Relaxed structures: MgSiO3

In MgSiO3, one Mg atom in 8 was replaced by Na, Ga or Cd. All runs used one cell of 40 atoms, in which the atoms and the lattice relaxed.

MgSiO3 (Pnma), relaxed in r2SCAN+rVV10:
{"group": "Pnma", "cell": {"a": 4.927, "b": 6.887, "c": 4.765}, "sites": [["Mg", "4c", 0.058, 0.25, 0.4848], ["O", "4c", 0.0341, 0.75, 0.1038], ["O", "8d", 0.2012, 0.5535, 0.6961], ["Si", "4a", 0, 0, 0]]}

MgSiO3 (Pnma), relaxed in CAM-B3LYP:
{"group": "Pnma", "cell": {"a": 4.917, "b": 6.89, "c": 4.761}, "sites": [["Mg", "4c", 0.0562, 0.25, 0.4851], ["O", "4c", 0.0351, 0.75, 0.1039], ["O", "8d", 0.2018, 0.5537, 0.6968], ["Si", "4a", 0, 0, 0]]}

Na substituting for Mg in MgSiO3 (Pnma), 1 in 8, spin-polarized, relaxed in r2SCAN:
40
Lattice="-4.9585 0 -4.812 4.9427 0 -4.7958 0 -6.8953 0" pbc="T T T"
O 0.158 -1.724 -9.121
O -1.069 -6.597 -8.222
O -1.069 -3.746 -8.222
Na 0.224 -5.171 -7.251
Si 2.448 -6.881 -7.2
Si 2.448 -3.462 -7.2
Mg -0.29 -1.724 -7.137
O -2.635 -5.171 -6.736
O 2.387 -5.171 -6.708
O 1.001 -3.085 -6.238
O 1.001 -0.362 -6.238
O -1.471 -3.083 -5.772
O 3.478 -3.078 -5.763
O -1.471 -0.364 -5.772
O 3.478 -0.37 -5.763
O -0.207 -5.171 -5.158
Mg -2.751 -1.724 -4.865
Mg 2.197 -1.724 -4.873
Si -4.949 -6.892 -4.805
Si -0.008 -6.892 -4.801
Mg -2.236 -5.171 -4.757
Si -4.949 -3.45 -4.805
Si -0.008 -3.451 -4.801
Mg 2.762 -5.171 -4.718
O 0.156 -1.724 -4.317
O -3.447 -6.574 -3.886
O -3.447 -3.769 -3.886
O 1.461 -6.531 -3.85
O 1.461 -3.812 -3.85
O -0.999 -6.571 -3.335
O -0.999 -3.772 -3.335
O -2.332 -1.724 -2.876
O 2.602 -1.724 -2.884
Mg 0.26 -5.171 -2.477
Si 2.468 -3.444 -2.407
Si 2.468 -0.003 -2.407
Mg -0.294 -1.724 -2.329
O 1.001 -3.089 -1.455
O 1.001 -0.358 -1.455
O -0.139 -5.171 -0.479

Na substituting for Mg in MgSiO3 (Pnma), 1 in 8, spin-polarized, relaxed in PBEsol (doubtful):
40
Lattice="-4.9709 0 -4.8317 4.9537 0 -4.814 0 -6.9053 0" pbc="T T T"
Si -0.011 -6.903 -9.636
Si -0.011 -3.455 -9.636
O 0.155 -1.726 -9.157
O -1.072 -6.604 -8.253
O -1.072 -3.754 -8.253
Na 0.221 -5.179 -7.279
Si 2.455 -6.892 -7.228
Si 2.455 -3.466 -7.228
Mg -0.287 -1.726 -7.166
O -2.647 -5.179 -6.762
O 2.393 -5.179 -6.734
O 1.005 -3.087 -6.261
O 1.005 -0.366 -6.261
O -1.476 -3.088 -5.796
O 3.485 -3.081 -5.785
O -1.476 -0.365 -5.796
O 3.485 -0.371 -5.785
O -0.207 -5.179 -5.186
Mg -2.753 -1.726 -4.883
Mg 2.204 -1.726 -4.889
Si -0.009 -6.897 -4.821
Mg -2.242 -5.179 -4.775
Si -0.009 -3.461 -4.821
Mg 2.763 -5.179 -4.737
O 0.155 -1.726 -4.336
O -3.455 -6.586 -3.903
O 1.463 -6.54 -3.864
O -3.455 -3.772 -3.903
O 1.463 -3.818 -3.864
O -1.004 -6.581 -3.35
O -1.004 -3.777 -3.35
O -2.337 -1.726 -2.888
O 2.609 -1.726 -2.893
Mg 0.252 -5.179 -2.485
Si 2.475 -3.45 -2.418
Si 2.475 -0.003 -2.418
Mg -0.29 -1.726 -2.343
O 1.002 -3.093 -1.459
O 1.002 -0.359 -1.459
O -0.14 -5.179 -0.48

Na substituting for Mg in MgSiO3 (Pnma), 1 in 8, spin-polarized, relaxed in r2SCAN+rVV10:
40
Lattice="-4.951 0 -4.8021 4.9361 0 -4.7866 0 -6.8838 0" pbc="T T T"
O 0.159 -1.721 -9.102
O -1.065 -6.584 -8.202
O -1.065 -3.742 -8.202
Si 2.444 -6.869 -7.186
Na 0.227 -5.163 -7.238
Si 2.444 -3.457 -7.186
Mg -0.291 -1.721 -7.125
O -2.631 -5.163 -6.72
O 2.382 -5.163 -6.693
O 0.997 -3.079 -6.228
O 0.997 -0.363 -6.228
O -1.47 -3.077 -5.758
O 3.472 -3.072 -5.75
O -1.47 -0.365 -5.758
O 3.472 -0.37 -5.75
O -0.207 -5.163 -5.15
Mg -2.749 -1.721 -4.856
Mg 2.193 -1.721 -4.864
Si -4.941 -6.88 -4.795
Si -0.007 -6.883 -4.792
Si -4.941 -3.445 -4.795
Si -0.007 -3.443 -4.792
Mg -2.232 -5.163 -4.746
Mg 2.761 -5.163 -4.708
O 0.157 -1.721 -4.305
O -3.441 -6.561 -3.88
O -3.441 -3.765 -3.88
O 1.461 -6.519 -3.845
O 1.461 -3.807 -3.845
O -0.996 -6.558 -3.327
O -0.996 -3.768 -3.327
O -2.328 -1.721 -2.872
O 2.599 -1.721 -2.88
Mg 0.263 -5.163 -2.472
Si 2.465 -3.439 -2.403
Si 2.465 -0.003 -2.403
Mg -0.296 -1.721 -2.322
O 0.998 -3.083 -1.454
O 0.998 -0.359 -1.454
O -0.14 -5.163 -0.48

Na substituting for Mg in MgSiO3 (Pnma), 1 in 8, spin-polarized, relaxed in CAM-B3LYP:
40
Lattice="-4.9393 0 -4.7832 4.9111 0 -4.7542 0 -6.9494 0" pbc="T T T"
Si -0.024 -6.943 -9.523
Si -0.024 -3.481 -9.523
O 0.139 -1.737 -9.069
O -1.074 -6.64 -8.164
O -1.074 -3.784 -8.164
Na 0.202 -5.212 -7.208
Si 2.419 -6.927 -7.145
Si 2.419 -3.497 -7.145
Mg -0.299 -1.737 -7.112
O -2.625 -5.212 -6.695
O 2.348 -5.212 -6.643
O 0.972 -3.102 -6.181
O 0.972 -0.373 -6.181
O -1.458 -3.091 -5.723
O 3.461 -3.1 -5.742
O -1.458 -0.384 -5.723
O 3.461 -0.374 -5.742
O -0.271 -5.212 -5.08
Mg -2.76 -1.737 -4.837
Mg 2.24 -1.737 -4.843
Mg -2.331 -5.212 -4.732
Mg 2.752 -5.212 -4.669
Si -0.007 -3.384 -4.745
Si -0.007 -0.091 -4.745
O 0.165 -1.737 -4.229
O -3.44 -6.628 -3.853
O -3.44 -3.796 -3.853
O 1.442 -6.579 -3.838
O 1.442 -3.845 -3.838
O -0.983 -6.576 -3.353
O -0.983 -3.848 -3.353
O -2.303 -1.737 -2.878
O 2.604 -1.737 -2.869
Mg 0.278 -5.212 -2.446
Si 2.462 -3.462 -2.401
Si 2.462 -0.012 -2.401
Mg -0.301 -1.737 -2.239
O 1.005 -3.116 -1.446
O 1.005 -0.359 -1.446
O -0.132 -5.212 -0.478

Na substituting for Mg in MgSiO3 (Pnma), 1 in 8, spin-polarized, relaxed in HSE06:
40
Lattice="-4.9459 0 -4.7936 4.9184 0 -4.7653 0 -6.9395 0" pbc="T T T"
Si -0.022 -6.934 -9.546
Si -0.022 -3.475 -9.546
O 0.135 -1.735 -9.098
O -1.073 -6.638 -8.184
O -1.073 -3.772 -8.184
Si 2.42 -6.918 -7.16
Na 0.195 -5.205 -7.214
Si 2.42 -3.492 -7.16
Mg -0.3 -1.735 -7.129
O -2.623 -5.205 -6.721
O 2.359 -5.205 -6.669
O 0.974 -3.105 -6.197
O 0.974 -0.365 -6.197
O 3.466 -3.103 -5.756
O 3.466 -0.367 -5.756
O -1.461 -3.095 -5.737
O -1.461 -0.374 -5.737
O -0.268 -5.205 -5.073
Mg -2.332 -5.205 -4.751
Si -0.007 -3.393 -4.759
Mg -2.762 -1.735 -4.848
Mg 2.236 -1.735 -4.849
Si -0.007 -0.076 -4.759
Mg 2.761 -5.205 -4.684
O 0.16 -1.735 -4.251
O -3.443 -6.624 -3.862
O -3.443 -3.785 -3.862
O 1.447 -6.575 -3.846
O 1.447 -3.834 -3.846
O -0.983 -6.584 -3.349
O -0.983 -3.825 -3.349
O -2.317 -1.735 -2.875
O 2.602 -1.735 -2.866
Mg 0.281 -5.205 -2.452
Si 2.466 -3.458 -2.407
Si 2.466 -0.012 -2.407
Mg -0.299 -1.735 -2.251
O 1.006 -3.117 -1.449
O 1.006 -0.352 -1.449
O -0.124 -5.205 -0.473

Ga substituting for Mg in MgSiO3 (Pnma), 1 in 8, spin-polarized, relaxed in r2SCAN:
40
Lattice="-4.9429 0 -4.7935 4.9569 0 -4.808 0 -6.9298 0" pbc="T T T"
O 0.174 -1.732 -9.117
O -1.023 -6.599 -8.174
O -1.023 -3.795 -8.174
Ga 0.089 -5.197 -7.198
Mg -0.269 -1.732 -7.132
O -2.612 -5.197 -6.705
O 2.412 -5.197 -6.721
O 1.026 -3.083 -6.235
O 1.026 -0.382 -6.235
O -1.45 -3.085 -5.765
O 3.499 -3.105 -5.753
O -1.45 -0.38 -5.765
O 3.499 -0.36 -5.753
O -0.186 -5.197 -5.24
Mg 2.223 -1.732 -4.899
Si -4.921 -3.459 -4.806
Si 0.007 -3.438 -4.78
Mg -2.732 -1.732 -4.827
Si -4.921 -0.006 -4.806
Si 0.007 -0.027 -4.78
Mg -2.215 -5.197 -4.706
Mg 2.766 -5.197 -4.747
O 0.176 -1.732 -4.294
O -3.413 -6.643 -3.903
O 1.476 -6.556 -3.856
O -3.413 -3.752 -3.903
O 1.476 -3.839 -3.856
O -0.983 -6.579 -3.348
O -0.983 -3.816 -3.348
O -2.294 -1.732 -2.861
O 2.628 -1.732 -2.907
Mg 0.268 -5.197 -2.468
Si -2.476 -6.92 -2.401
Si -2.476 -3.475 -2.401
Si 2.449 -3.444 -2.405
Si 2.449 -0.021 -2.405
Mg -0.3 -1.732 -2.317
O 0.997 -3.096 -1.473
O 0.997 -0.369 -1.473
O -0.134 -5.197 -0.474

Ga substituting for Mg in MgSiO3 (Pnma), 1 in 8, spin-polarized, relaxed in PBEsol:
40
Lattice="-4.9521 0 -4.8113 4.9616 0 -4.8211 0 -6.9463 0" pbc="T T T"
O 0.174 -1.737 -9.149
O -1.028 -6.621 -8.207
O -1.028 -3.798 -8.207
Ga 0.151 -5.21 -7.23
Mg -0.27 -1.737 -7.16
O -2.625 -5.21 -6.732
O 2.386 -5.21 -6.739
O 1.021 -3.089 -6.258
O 1.021 -0.384 -6.258
O -1.458 -3.098 -5.779
O 3.496 -3.108 -5.774
O -1.458 -0.375 -5.779
O 3.496 -0.365 -5.774
O -0.181 -5.21 -5.242
Mg -2.738 -1.737 -4.857
Mg 2.227 -1.737 -4.899
Mg 2.763 -5.21 -4.754
Si -4.937 -3.468 -4.824
Si 0.004 -3.45 -4.797
Si -4.937 -0.005 -4.824
Si 0.004 -0.023 -4.797
Mg -2.219 -5.21 -4.733
O 0.174 -1.737 -4.309
O -3.429 -6.644 -3.91
O 1.477 -6.575 -3.868
O -3.429 -3.776 -3.91
O 1.477 -3.844 -3.868
O -0.99 -6.594 -3.353
O -0.99 -3.826 -3.353
O -2.302 -1.737 -2.881
O 2.632 -1.737 -2.906
Mg 0.265 -5.21 -2.478
Si -2.479 -6.945 -2.409
Si -2.479 -3.475 -2.409
Si 2.458 -3.458 -2.411
Si 2.458 -0.015 -2.411
Mg -0.293 -1.737 -2.327
O 0.997 -3.105 -1.475
O 0.997 -0.368 -1.475
O -0.145 -5.21 -0.481

Ga substituting for Mg in MgSiO3 (Pnma), 1 in 8, spin-polarized, relaxed in r2SCAN+rVV10:
40
Lattice="-4.9356 0 -4.7848 4.9495 0 -4.7991 0 -6.9171 0" pbc="T T T"
O 0.174 -1.729 -9.099
O -1.02 -6.587 -8.158
O -1.02 -3.789 -8.158
Ga 0.093 -5.188 -7.185
Mg -0.271 -1.729 -7.119
O -2.608 -5.188 -6.691
O 2.407 -5.188 -6.707
O 1.022 -3.076 -6.226
O 1.022 -0.382 -6.226
O -1.45 -3.078 -5.753
O -1.45 -0.38 -5.753
O 3.491 -3.098 -5.741
O 3.491 -0.361 -5.741
O -0.186 -5.188 -5.231
Mg 2.218 -1.729 -4.89
Si -4.914 -3.453 -4.797
Si 0.007 -3.432 -4.771
Mg -2.73 -1.729 -4.82
Si -4.914 -0.006 -4.797
Si 0.007 -0.026 -4.771
Mg -2.209 -5.188 -4.697
Mg 2.763 -5.188 -4.737
O 0.177 -1.729 -4.284
O -3.407 -6.63 -3.898
O 1.475 -6.542 -3.851
O 1.475 -3.833 -3.851
O -3.407 -3.746 -3.898
O -0.981 -6.566 -3.339
O -0.981 -3.81 -3.339
O -2.291 -1.729 -2.858
O 2.625 -1.729 -2.903
Mg 0.269 -5.188 -2.464
Si -2.472 -6.908 -2.396
Si -2.472 -3.468 -2.396
Si 2.446 -3.438 -2.401
Si 2.446 -0.021 -2.401
Mg -0.302 -1.729 -2.312
O 0.994 -3.089 -1.472
O 0.994 -0.37 -1.472
O -0.135 -5.188 -0.475

Ga substituting for Mg in MgSiO3 (Pnma), 1 in 8, spin-polarized, relaxed in CAM-B3LYP:
40
Lattice="-4.9298 0 -4.7827 4.9407 0 -4.7939 0 -6.9199 0" pbc="T T T"
O 0.177 -1.73 -9.089
O -1.025 -6.588 -8.157
O -1.025 -3.792 -8.157
Ga 0.087 -5.19 -7.183
Mg -0.264 -1.73 -7.112
O -2.612 -5.19 -6.687
O 2.399 -5.19 -6.699
O 1.023 -3.077 -6.216
O 1.023 -0.383 -6.216
O -1.447 -3.078 -5.752
O -1.447 -0.382 -5.752
O 3.489 -3.095 -5.74
O 3.489 -0.365 -5.74
O -0.195 -5.19 -5.224
Mg 2.219 -1.73 -4.887
Si -4.91 -3.452 -4.796
Si 0.005 -3.434 -4.766
Mg -2.72 -1.73 -4.814
Si -4.91 -0.008 -4.796
Si 0.005 -0.026 -4.766
Mg -2.218 -5.19 -4.699
Mg 2.749 -5.19 -4.734
O 0.177 -1.73 -4.281
O -3.408 -6.627 -3.89
O -3.408 -3.753 -3.89
O 1.468 -6.545 -3.844
O 1.468 -3.835 -3.844
O -0.982 -6.569 -3.338
O -0.982 -3.811 -3.338
O -2.283 -1.73 -2.859
O 2.623 -1.73 -2.902
Mg 0.26 -5.19 -2.461
Si -2.466 -6.911 -2.394
Si -2.466 -3.469 -2.394
Si 2.441 -3.438 -2.4
Si 2.441 -0.022 -2.4
Mg -0.294 -1.73 -2.313
O 0.995 -3.088 -1.467
O 0.995 -0.372 -1.467
O -0.139 -5.19 -0.476

Ga substituting for Mg in MgSiO3 (Pnma), 1 in 8, spin-polarized, relaxed in HSE06:
40
Lattice="-4.9329 0 -4.7886 4.9445 0 -4.8005 0 -6.9171 0" pbc="T T T"
O 0.171 -1.729 -9.109
O -1.024 -6.591 -8.169
O -1.024 -3.785 -8.169
Ga 0.103 -5.188 -7.193
Mg -0.266 -1.729 -7.123
O -2.607 -5.188 -6.702
O 2.401 -5.188 -6.714
O 1.023 -3.08 -6.225
O 1.023 -0.378 -6.225
O -1.448 -3.083 -5.759
O -1.448 -0.375 -5.759
O 3.49 -3.099 -5.749
O 3.49 -0.359 -5.749
O -0.184 -5.188 -5.225
Mg 2.22 -1.729 -4.888
Si -4.914 -3.452 -4.801
Si 0.006 -3.434 -4.774
Mg -2.724 -1.729 -4.824
Si -4.914 -0.006 -4.801
Si 0.006 -0.025 -4.774
Mg -2.215 -5.188 -4.705
Mg 2.754 -5.188 -4.739
O 0.172 -1.729 -4.293
O -3.412 -6.627 -3.893
O -3.412 -3.749 -3.893
O 1.47 -6.547 -3.848
O 1.47 -3.829 -3.848
O -0.984 -6.57 -3.344
O -0.984 -3.806 -3.344
O -2.293 -1.729 -2.857
O 2.62 -1.729 -2.897
Mg 0.262 -5.188 -2.465
Si -2.469 -6.91 -2.398
Si -2.469 -3.466 -2.398
Si 2.445 -3.439 -2.402
Si 2.445 -0.02 -2.402
Mg -0.295 -1.729 -2.315
O 0.996 -3.093 -1.467
O 0.996 -0.366 -1.467
O -0.135 -5.188 -0.471

Cd substituting for Mg in MgSiO3 (Pnma), 1 in 8, relaxed in r2SCAN:
40
Lattice="-4.9624 0 -4.8266 4.9494 0 -4.8133 0 -6.9396 0" pbc="T T T"
O 0.163 -1.735 -9.16
O -1.071 -6.643 -8.254
O -1.071 -3.767 -8.254
Cd 0.19 -5.205 -7.262
Mg -0.286 -1.735 -7.163
O -2.636 -5.205 -6.757
O 2.384 -5.205 -6.728
O 1.011 -3.087 -6.254
O 1.011 -0.382 -6.254
O -1.468 -3.105 -5.788
O 3.485 -3.086 -5.784
O -1.468 -0.364 -5.788
O 3.485 -0.384 -5.784
O -0.196 -5.205 -5.169
Mg -2.75 -1.735 -4.879
Mg 2.202 -1.735 -4.89
Mg -2.231 -5.205 -4.76
Si -0.01 -3.455 -4.788
Si -0.01 -0.015 -4.788
Mg 2.75 -5.205 -4.742
O 0.157 -1.735 -4.315
O -3.452 -6.617 -3.904
O 1.463 -6.579 -3.86
O -3.452 -3.793 -3.904
O 1.463 -3.831 -3.86
O -0.999 -6.606 -3.343
O -0.999 -3.803 -3.343
O -2.319 -1.735 -2.902
O 2.618 -1.735 -2.891
Mg 0.262 -5.205 -2.49
Si -2.467 -3.458 -2.412
Si 2.455 -3.452 -2.417
Si -2.467 -0.012 -2.412
Si 2.455 -0.018 -2.417
Mg -0.294 -1.735 -2.335
O 1.001 -3.102 -1.466
O 1.001 -0.367 -1.466
O -0.153 -5.205 -0.49
Si 0.004 -3.454 -0.023
Si 0.004 -0.016 -0.023

Cd substituting for Mg in MgSiO3 (Pnma), 1 in 8, relaxed in PBEsol:
40
Lattice="-4.9688 0 -4.8376 4.9593 0 -4.8278 0 -6.9557 0" pbc="T T T"
O 0.167 -1.739 -9.184
O -1.066 -6.654 -8.27
O -1.066 -3.78 -8.27
Cd 0.194 -5.217 -7.281
Mg -0.28 -1.739 -7.184
O -2.643 -5.217 -6.773
O 2.387 -5.217 -6.748
O 1.015 -3.091 -6.272
O 1.015 -0.387 -6.272
O -1.47 -3.112 -5.801
O 3.491 -3.095 -5.797
O -1.47 -0.366 -5.801
O 3.491 -0.383 -5.797
O -0.196 -5.217 -5.19
Mg -2.749 -1.739 -4.89
Mg 2.212 -1.739 -4.901
Mg -2.235 -5.217 -4.772
Mg 2.753 -5.217 -4.756
Si -0.008 -3.462 -4.804
Si -0.008 -0.016 -4.804
O 0.16 -1.739 -4.326
O -3.455 -6.632 -3.916
O 1.468 -6.593 -3.873
O -3.455 -3.801 -3.916
O 1.468 -3.84 -3.873
O -0.999 -6.619 -3.351
O -0.999 -3.814 -3.351
O -2.321 -1.739 -2.908
O 2.627 -1.739 -2.9
Mg 0.259 -5.217 -2.495
Si -2.473 -3.467 -2.417
Si 2.46 -3.462 -2.421
Si -2.473 -0.011 -2.417
Si 2.46 -0.016 -2.421
Mg -0.29 -1.739 -2.342
O 1.002 -3.109 -1.472
O 1.002 -0.369 -1.472
O -0.155 -5.217 -0.492
Si 0.005 -3.464 -0.023
Si 0.005 -0.014 -0.023

Cd substituting for Mg in MgSiO3 (Pnma), 1 in 8, relaxed in r2SCAN+rVV10:
40
Lattice="-4.9549 0 -4.8176 4.9423 0 -4.8046 0 -6.9269 0" pbc="T T T"
O 0.164 -1.732 -9.142
O -1.068 -6.63 -8.238
O -1.068 -3.76 -8.238
Cd 0.192 -5.195 -7.248
Mg -0.287 -1.732 -7.15
O -2.632 -5.195 -6.743
O 2.38 -5.195 -6.715
O 1.008 -3.081 -6.245
O 1.008 -0.383 -6.245
O -1.467 -3.099 -5.776
O 3.478 -3.079 -5.771
O -1.467 -0.364 -5.776
O 3.478 -0.384 -5.771
O -0.195 -5.195 -5.16
Mg -2.747 -1.732 -4.871
Mg 2.197 -1.732 -4.88
Si -0.01 -3.448 -4.779
Si -0.01 -0.015 -4.779
Mg -2.225 -5.195 -4.75
Mg 2.748 -5.195 -4.733
O 0.157 -1.732 -4.306
O -3.446 -6.603 -3.898
O 1.462 -6.565 -3.855
O -3.446 -3.787 -3.898
O 1.462 -3.825 -3.855
O -0.996 -6.593 -3.335
O -0.996 -3.797 -3.335
O -2.316 -1.732 -2.899
O 2.615 -1.732 -2.887
Mg 0.263 -5.195 -2.486
Si -2.464 -3.452 -2.407
Si 2.452 -3.446 -2.412
Si -2.464 -0.012 -2.407
Si 2.452 -0.017 -2.412
Mg -0.295 -1.732 -2.33
O 0.998 -3.096 -1.465
O 0.998 -0.368 -1.465
O -0.152 -5.195 -0.49
Si 0.004 -3.448 -0.023
Si 0.004 -0.015 -0.023

Cd substituting for Mg in MgSiO3 (Pnma), 1 in 8, relaxed in CAM-B3LYP:
40
Lattice="-4.9486 0 -4.8143 4.9341 0 -4.7994 0 -6.9313 0" pbc="T T T"
O 0.167 -1.733 -9.131
O -1.071 -6.631 -8.234
O -1.071 -3.766 -8.234
Cd 0.185 -5.198 -7.24
Mg -0.28 -1.733 -7.141
O -2.636 -5.198 -6.738
O 2.373 -5.198 -6.706
O 1.009 -3.082 -6.236
O 1.009 -0.383 -6.236
O -1.463 -3.097 -5.775
O 3.476 -3.078 -5.769
O -1.463 -0.368 -5.775
O 3.476 -0.388 -5.769
O -0.207 -5.198 -5.157
Mg -2.736 -1.733 -4.863
Mg 2.199 -1.733 -4.878
Mg -2.235 -5.198 -4.753
Si -0.012 -3.45 -4.773
Si -0.012 -0.016 -4.773
Mg 2.737 -5.198 -4.729
O 0.16 -1.733 -4.301
O -3.442 -6.606 -3.893
O -3.442 -3.791 -3.893
O 1.455 -6.568 -3.849
O 1.455 -3.829 -3.849
O -0.996 -6.598 -3.333
O -0.996 -3.799 -3.333
O -2.307 -1.733 -2.897
O 2.614 -1.733 -2.888
Mg 0.253 -5.198 -2.482
Si -2.458 -3.453 -2.405
Si 2.446 -3.447 -2.411
Si -2.458 -0.013 -2.405
Si 2.446 -0.019 -2.411
Mg -0.287 -1.733 -2.329
O 0.999 -3.095 -1.46
O 0.999 -0.371 -1.46
O -0.156 -5.198 -0.492
Si 0.004 -3.448 -0.024
Si 0.004 -0.017 -0.024

Cd substituting for Mg in MgSiO3 (Pnma), 1 in 8, relaxed in HSE06:
40
Lattice="-4.9514 0 -4.8185 4.9393 0 -4.8061 0 -6.928 0" pbc="T T T"
O 0.163 -1.732 -9.149
O -1.068 -6.633 -8.242
O -1.068 -3.759 -8.242
Cd 0.188 -5.196 -7.25
Mg -0.281 -1.732 -7.152
O -2.63 -5.196 -6.749
O 2.38 -5.196 -6.722
O 1.012 -3.084 -6.242
O 1.012 -0.38 -6.242
O -1.463 -3.102 -5.781
O 3.48 -3.083 -5.777
O -1.463 -0.362 -5.781
O 3.48 -0.381 -5.777
O -0.195 -5.196 -5.161
Mg -2.739 -1.732 -4.87
Mg 2.202 -1.732 -4.882
Mg -2.23 -5.196 -4.753
Si -0.009 -3.449 -4.781
Si -0.009 -0.015 -4.781
Mg 2.741 -5.196 -4.736
O 0.155 -1.732 -4.312
O -3.446 -6.607 -3.895
O 1.458 -6.569 -3.852
O -3.446 -3.785 -3.895
O 1.458 -3.823 -3.852
O -0.998 -6.597 -3.34
O -0.998 -3.795 -3.34
O -2.315 -1.732 -2.894
O 2.611 -1.732 -2.884
Mg 0.256 -5.196 -2.485
Si -2.462 -3.452 -2.408
Si 2.45 -3.447 -2.413
Si -2.462 -0.012 -2.408
Si 2.45 -0.017 -2.413
Mg -0.289 -1.732 -2.332
O 1 -3.099 -1.461
O 1 -0.365 -1.461
O -0.151 -5.196 -0.486
Si 0.004 -3.448 -0.023
Si 0.004 -0.016 -0.023
